HfAu4Zn3 (P4/mmm)

HfAu4Zn3 was modelled from TiAu4Zn3 (P4/mmm) by replacing Ti by Hf. Relaxed with r2SCAN (VASP) in place of r2SCAN (our DFT code), this cell has proportions that differ by 2%, so its geometry is uncertain.

How was it computed?
We optimised the atoms and lattice with plane-wave r2SCAN in our DFT code, keeping the symmetry. For comparison we relaxed it with PBEsol (our DFT code) and the machine-learned potential PET-OMAD-S.

Computing times, on virtual CPUs of a shared AMD EPYC server
Method | k-points | One run
r2SCAN (our DFT code) | 8×8×6 | 50 s on 1 CPU
r2SCAN (VASP) | 8×8×6 | not given
PBEsol (our DFT code) | 8×8×6 | 47 s on 1 CPU
r2SCAN+SOC (our DFT code) | 8×8×6 | 74 s on 2 CPUs
HSE06 (our DFT code) | 7×7×5 | 45 s on 6 CPUs
sX-LDA (VASP) | 8×8×6 | not given
PET-OMAD-S | n/a | under 1 s on 1 CPU
One run is the wall time to compute the 8-atom cell from scratch, at fixed geometry with those k-points, plus any analysis of its bands, orbitals and charges, which differs between methods. sX-LDA (VASP) takes its exact exchange from every second k-point along each axis.

The density of states is a broadened average over interpolated bands, and can be 20% or more from the value at the Fermi level itself.

What does the calculation predict?
Property | r2SCAN | PBEsol | PET-OMAD-S
Formation energy (eV/atom) | −0.303 | −0.305 | −0.308
Volume per atom (Å³) | 16.69 | 16.35 | 16.33
Bulk modulus (GPa) | n/a | 142 | 132
Density of states at E_F (states/eV per atom) | 0.40 | 0.42 | n/a
Highest phonon at Γ (cm⁻¹) | n/a | 166 | 164

It has no band gap in r2SCAN. It has none in HSE06 or sX-LDA either.

What is known of its stability?
At 0 K, PET-OMAD-S finds it unstable, with imaginary vibration in a supercell of 64 atoms (down to 28i cm⁻¹).

Where are the atoms?
Tetragonal, P4/mmm (No. 123), with a = 4.469 Å, c = 6.685 Å
Hf 1a (0, 0, 0)
Zn 1b (0, 0, 1/2), 1c (1/2, 1/2, 0), 1d (1/2, 1/2, 1/2)
Au 4i (0, 1/2, 0.261)